LuAu4Sn (P6/mmm)

This crystal was modelled from YAu4Sn (P6/mmm) by replacing Y by Lu.

How was it computed?
We optimised the atoms and lattice with plane-wave r2SCAN in our DFT code, keeping the symmetry. For comparison we relaxed it with PBEsol (our DFT code), the machine-learned potential PET-OMat-S and the hybrid HSEsol (our DFT code).

Computing times, on virtual CPUs of a shared AMD EPYC server
Method | k-points | One run
r2SCAN (our DFT code) | 9×9×6 | 58 s on 1 CPU
r2SCAN (GPAW) | 9×9×6 | not given
PBEsol (our DFT code) | 9×9×6 | 30 s on 1 CPU
r2SCAN+SOC (our DFT code) | 9×9×6 | 69 s on 2 CPUs
TASK (VASP) | 9×9×6 | not given
HSEsol (our DFT code) | 7×7×5 | 36 s on 4 CPUs
HSE06 (our DFT code) | 7×7×5 | 38 s on 4 CPUs
PET-OMat-S | n/a | under 1 s on 1 CPU
One run is the wall time to compute the 6-atom cell from scratch, at fixed geometry with those k-points, plus any analysis of its bands, orbitals and charges, which differs between methods.

A machine-learned potential finds that this structure, once disturbed, distorts and gains at least 33 meV per atom. HSEsol tends to make a metal's bands too wide and its moments too large, so a GGA is often nearer to measurement. HSEsol is HSE06's screened hybrid on PBEsol in place of PBE. The density of states is a broadened average over interpolated bands, and can be 20% or more from the value at the Fermi level itself. A review of the runs doubts the density of states from HSE06 (our DFT code) and HSEsol (our DFT code), as the k-mesh, or the interpolation on it, may be too coarse.

Where are the atoms?
data_LuAu4Sn
_symmetry_space_group_name_H-M 'P6/mmm'
_symmetry_Int_Tables_number 191
_cell_length_a 4.754
_cell_length_b 4.754
_cell_length_c 6.193
_cell_angle_alpha 90
_cell_angle_beta 90
_cell_angle_gamma 120
loop_
_atom_site_label
_atom_site_fract_x
_atom_site_fract_y
_atom_site_fract_z
Lu1 0 0 0
Sn1 0 0 0.5
Au1 0.3333 0.6667 0.241

What is known of its stability?
At 0 K, PBEsol finds no imaginary vibration at the zone centre, though PET-OMat-S finds a vibration that is very soft or unstable.

What does the calculation predict?
Property | Method and value
Formation energy (eV/atom) | r2SCAN gives −0.426, PBEsol gives −0.429, PET-OMat-S gives −0.455
Volume per atom (Å³) | r2SCAN gives 20.20, PBEsol gives 19.60, PET-OMat-S gives 20.72, HSEsol gives 19.62
Bulk modulus (GPa) | PBEsol gives 112, PET-OMat-S gives 88
Density of states at E_F (states/eV per atom) | r2SCAN gives 0.37, PBEsol gives 0.40, HSEsol gives 0.32
Shear modulus (GPa) | PBEsol gives 15, PET-OMat-S gives 10
Debye temperature from elasticity (K) | PBEsol gives 123, PET-OMat-S gives 104

It has no band gap in r2SCAN. It has none in HSEsol or HSE06 either.